Relaxed structures: BaCu6SeTe6

The amount of Bi in BaCu6SeTe6 was varied, by putting it in place of one Te atom (site 2 of 4) in cells of 28 and 14 atoms. In each cell the atoms and the lattice relaxed.

BaCu6SeTe6 (P2), relaxed in r2SCAN (our DFT code):
{"group": "P2", "cell": {"a": 6.943, "b": 6.971, "c": 7.046, "beta": 91.25}, "sites": [["Ba", "1a", 0, 0.9972, 0], ["Cu", "2e", 0.2901, 0.3062, 0.6974], ["Cu", "2e", 0.295, 0.6972, 0.7097], ["Cu", "2e", 0.3146, 0.3025, 0.3115], ["Se", "1d", 0.5, 0.5201, 0.5], ["Te", "1c", 0.5, 0.2034, 0], ["Te", "1c", 0.5, 0.7976, 0], ["Te", "2e", 0.0104, 0.4961, 0.2021], ["Te", "2e", 0.2047, 0.9984, 0.5065]]}

BaCu6SeTe6 (P2), relaxed in PBEsol (our DFT code):
{"group": "P2", "cell": {"a": 6.831, "b": 6.887, "c": 6.952, "beta": 91.35}, "sites": [["Ba", "1a", 0, 0.0016, 0], ["Cu", "2e", 0.2875, 0.3075, 0.6968], ["Cu", "2e", 0.29, 0.6957, 0.7119], ["Cu", "2e", 0.3191, 0.2989, 0.314], ["Se", "1d", 0.5, 0.5257, 0.5], ["Te", "1c", 0.5, 0.2049, 0], ["Te", "1c", 0.5, 0.7943, 0], ["Te", "2e", 0.0171, 0.4982, 0.204], ["Te", "2e", 0.2084, 0.996, 0.5058]]}

BaCu6SeTe6 (P2), relaxed in SG4 (VASP):
{"group": "P2", "cell": {"a": 6.813, "b": 6.876, "c": 6.935, "beta": 91.44}, "sites": [["Ba", "1a", 0, 0.003, 0], ["Cu", "2e", 0.2859, 0.3083, 0.6962], ["Cu", "2e", 0.2877, 0.6952, 0.7125], ["Cu", "2e", 0.3211, 0.2973, 0.3144], ["Se", "1d", 0.5, 0.5277, 0.5], ["Te", "1c", 0.5, 0.2044, 0], ["Te", "1c", 0.5, 0.7935, 0], ["Te", "2e", 0.0204, 0.4994, 0.204], ["Te", "2e", 0.2085, 0.9951, 0.5051]]}

BaCu6SeTe6 (P2), relaxed in r2SCAN+D3(BJ) (our DFT code):
{"group": "P2", "cell": {"a": 6.888, "b": 6.909, "c": 6.986, "beta": 91.24}, "sites": [["Ba", "1a", 0, 0.9978, 0], ["Cu", "2e", 0.2888, 0.3061, 0.6968], ["Cu", "2e", 0.2932, 0.6974, 0.71], ["Cu", "2e", 0.3153, 0.3018, 0.3111], ["Se", "1d", 0.5, 0.522, 0.5], ["Te", "1c", 0.5, 0.2036, 0], ["Te", "1c", 0.5, 0.7961, 0], ["Te", "2e", 0.0128, 0.4979, 0.2028], ["Te", "2e", 0.2054, 0.9967, 0.5041]]}

BaCu6SeTe6 (P2), relaxed in HSE06 (our DFT code):
{"group": "P2", "cell": {"a": 6.989, "b": 7.044, "c": 7.062, "beta": 90.87}, "sites": [["Ba", "1a", 0, 0.9975, 0], ["Cu", "2e", 0.2889, 0.3029, 0.698], ["Cu", "2e", 0.2964, 0.7004, 0.7071], ["Cu", "2e", 0.3114, 0.3038, 0.3078], ["Se", "1d", 0.5, 0.515, 0.5], ["Te", "1c", 0.5, 0.1962, 0], ["Te", "1c", 0.5, 0.8042, 0], ["Te", "2e", 0.0086, 0.4968, 0.1957], ["Te", "2e", 0.1977, 0.9992, 0.503]]}

Bi substituting for Te (site 2 of 4) in BaCu6SeTe6 (P2), 8.33% Bi, relaxed in r2SCAN (our DFT code):
28
Lattice="6.8487 0 7.0288 -6.9749 6.9846 -0.0193 -6.9749 -6.9846 -0.0193" pbc="T T T"
Bi -3.487 -1.541 -0.01
Te -10.462 -1.411 -0.029
Ba 0.025 -0.004 0.029
Te -10.462 1.42 -0.029
Te -3.487 1.386 -0.01
Te -6.937 -3.496 1.381
Te -6.905 3.428 1.425
Cu -9.073 -2.106 2.015
Cu -2.015 -2.113 2.069
Cu -9.026 2.108 2.121
Cu -2.074 2.172 2.093
Cu -4.838 -4.855 2.164
Cu -4.783 2.126 2.183
Te -1.483 0.027 3.444
Se -3.555 -3.332 3.458
Te -8.466 -0.036 3.47
Te -5.61 -0.036 3.501
Se -3.546 3.653 3.533
Te 1.357 0.027 3.566
Cu -2.318 -4.859 4.807
Cu -2.263 2.129 4.826
Cu 1.889 -2.113 4.941
Cu -5.05 2.108 4.85
Cu 1.948 2.172 4.916
Cu -5.003 -2.106 4.956
Te -0.196 -3.556 5.565
Te -0.164 3.489 5.609
Ba -0.151 -0.004 6.981

Bi substituting for Te (site 2 of 4) in BaCu6SeTe6 (P2), 8.33% Bi, relaxed in PBEsol (our DFT code):
28
Lattice="6.7456 0 6.9261 -6.878 6.8875 -0.0111 -6.878 -6.8875 -0.0111" pbc="T T T"
Ba -6.845 -6.864 0.02
Bi -3.439 -1.574 -0.006
Te -10.317 -1.412 -0.017
Te -3.439 1.349 -0.006
Te -10.317 1.414 -0.017
Te -6.8 -3.425 1.38
Te -6.765 3.384 1.429
Cu -8.918 -2.082 1.982
Cu -1.939 -2.096 2.043
Cu -8.891 2.087 2.11
Cu -2.032 2.157 2.066
Cu -4.746 -4.799 2.15
Cu -4.68 2.072 2.172
Se -3.511 -3.242 3.414
Te -5.517 -0.055 3.439
Te -1.483 0.02 3.4
Te -8.372 -0.055 3.453
Te 1.351 0.02 3.515
Se -3.499 3.646 3.49
Cu -2.331 -4.816 4.732
Cu -4.998 2.087 4.783
Cu -2.264 2.089 4.754
Cu 1.9 2.157 4.848
Cu -4.971 -2.082 4.91
Cu 1.806 -2.096 4.872
Te -0.245 -3.504 5.474
Te -0.21 3.462 5.524
Ba -0.165 0.023 6.884

Bi substituting for Te (site 2 of 4) in BaCu6SeTe6 (P2), 8.33% Bi, relaxed in SG4 (VASP):
28
Lattice="6.7305 0 6.895 -6.8697 6.8758 -0.0041 -6.8697 -6.8758 -0.0041" pbc="T T T"
Ba -6.837 -6.846 0.026
Bi -3.435 -1.596 -0.002
Te -10.305 -1.418 -0.006
Te -3.435 1.33 -0.002
Te -10.305 1.406 -0.006
Te -6.775 -3.41 1.384
Te -6.732 3.385 1.432
Cu -8.892 -2.077 1.983
Cu -1.915 -2.1 2.044
Cu -4.733 -4.799 2.148
Cu -8.871 2.095 2.113
Cu -2.023 2.159 2.061
Cu -4.657 2.06 2.168
Se -3.514 -3.221 3.404
Te -5.514 -0.057 3.425
Te -1.485 0.016 3.395
Te -8.364 -0.057 3.458
Te 1.345 0.016 3.496
Se -3.495 3.655 3.483
Cu -2.352 -4.816 4.718
Cu -2.276 2.077 4.739
Cu 1.775 -2.1 4.847
Cu -5.008 2.095 4.769
Cu 1.883 2.159 4.83
Cu -4.986 -2.077 4.899
Te -0.277 -3.491 5.455
Te -0.234 3.465 5.503
Ba -0.172 0.03 6.861

Bi substituting for Te (site 2 of 4) in BaCu6SeTe6 (P2), 8.33% Bi, relaxed in r2SCAN+D3(BJ) (our DFT code):
28
Lattice="6.7956 0 6.9679 -6.9207 6.9251 -0.0193 -6.9207 -6.9251 -0.0193" pbc="T T T"
Bi -3.46 -1.545 -0.01
Te -10.381 -1.41 -0.029
Ba 0.023 -0.002 0.027
Te -10.381 1.408 -0.029
Te -3.46 1.369 -0.01
Te -6.869 -3.453 1.376
Te -6.834 3.411 1.418
Cu -8.992 -2.085 1.997
Cu -4.797 -4.816 2.14
Cu -1.985 -2.093 2.052
Cu -8.948 2.09 2.105
Cu -2.051 2.152 2.08
Cu -4.74 2.103 2.161
Se -3.527 -3.29 3.427
Te -1.477 0.017 3.431
Te -8.406 -0.046 3.459
Te -5.561 -0.046 3.451
Te 1.352 0.017 3.518
Se -3.518 3.635 3.503
Cu -2.306 -4.822 4.769
Cu -5.018 2.09 4.805
Cu -2.249 2.109 4.789
Cu -4.974 -2.085 4.914
Cu 1.86 -2.093 4.897
Cu 1.925 2.152 4.869
Te -0.211 -3.514 5.512
Te -0.177 3.472 5.554
Ba -0.148 -0.002 6.922

Bi substituting for Te (site 2 of 4) in BaCu6SeTe6 (P2), 16.7% Bi, relaxed in r2SCAN (our DFT code):
14
Lattice="6.9999 0 0.0425 0 6.9833 0 -0.1037 0 6.9916" pbc="T T T"
Ba 0 0.01 0
Te 3.5 1.385 0.021
Bi 3.5 5.425 0.021
Te 0.077 3.459 1.429
Cu 4.934 2.147 2.147
Cu 4.981 4.876 2.101
Cu 2.199 2.137 2.204
Te 1.38 0.002 3.537
Te 5.516 0.002 3.498
Se 3.448 3.684 3.517
Cu 4.697 2.137 4.83
Cu 1.962 2.147 4.887
Cu 1.915 4.876 4.933
Te 6.82 3.459 5.605

Bi substituting for Te (site 2 of 4) in BaCu6SeTe6 (P2), 16.7% Bi, relaxed in PBEsol (our DFT code):
14
Lattice="6.9032 0 0.0291 0 6.8812 0 -0.1151 0 6.8993" pbc="T T T"
Ba 0 0.037 0
Te 3.452 1.345 0.015
Bi 3.452 5.285 0.015
Te 0.124 3.426 1.424
Cu 4.877 2.134 2.105
Cu 4.958 4.795 2.069
Cu 2.204 2.088 2.177
Te 5.417 6.879 3.447
Se 3.394 3.675 3.464
Te 1.371 6.879 3.482
Cu 1.911 2.134 4.823
Cu 4.584 2.088 4.752
Cu 1.83 4.795 4.86
Te 6.664 3.426 5.504

Bi substituting for Te (site 2 of 4) in BaCu6SeTe6 (P2), 16.7% Bi, relaxed in SG4 (VASP):
14
Lattice="6.8965 0 0.0196 0 6.8724 0 -0.1243 0 6.8625" pbc="T T T"
Ba 0 0.047 0
Te 3.448 1.316 0.01
Bi 3.448 5.242 0.01
Te 0.15 3.43 1.42
Cu 4.88 2.145 2.084
Cu 4.982 4.786 2.06
Cu 2.222 2.079 2.163
Te 5.404 0.001 3.427
Se 3.386 3.695 3.441
Te 1.368 0.001 3.456
Cu 4.55 2.079 4.719
Cu 1.892 2.145 4.798
Cu 1.79 4.786 4.822
Te 6.623 3.43 5.462

Bi substituting for Te (site 2 of 4) in BaCu6SeTe6 (P2), 16.7% Bi, relaxed in r2SCAN+D3(BJ) (our DFT code):
14
Lattice="6.9445 0 0.042 0 6.9243 0 -0.1031 0 6.9306" pbc="T T T"
Ba 0 0.011 0
Te 3.472 1.368 0.021
Bi 3.472 5.361 0.021
Te 0.091 3.442 1.422
Cu 4.902 2.128 2.131
Cu 4.954 4.838 2.084
Cu 2.187 2.117 2.179
Se 3.421 3.666 3.486
Te 1.375 6.918 3.487
Te 5.467 6.918 3.485
Cu 1.939 2.128 4.842
Cu 4.655 2.117 4.794
Cu 1.887 4.838 4.888
Te 6.75 3.442 5.55

Bi substituting for Te (site 2 of 4) in BaCu6SeTe6 (P2), 16.7% Bi, relaxed in HSE06 (our DFT code):
14
Lattice="7.0592 0 0.0592 0 7.0384 0 -0.0879 0 6.9987" pbc="T T T"
Ba 0 0.006 0
Te 3.53 1.346 0.03
Bi 3.53 5.485 0.03
Te 0.065 3.477 1.381
Cu 4.981 2.141 2.15
Cu 5.04 4.937 2.112
Cu 2.208 2.187 2.174
Te 1.335 0.005 3.508
Te 5.637 0.005 3.55
Se 3.486 3.699 3.529
Cu 1.99 2.141 4.908
Cu 4.764 2.187 4.884
Cu 1.931 4.937 4.946
Te 6.906 3.477 5.677
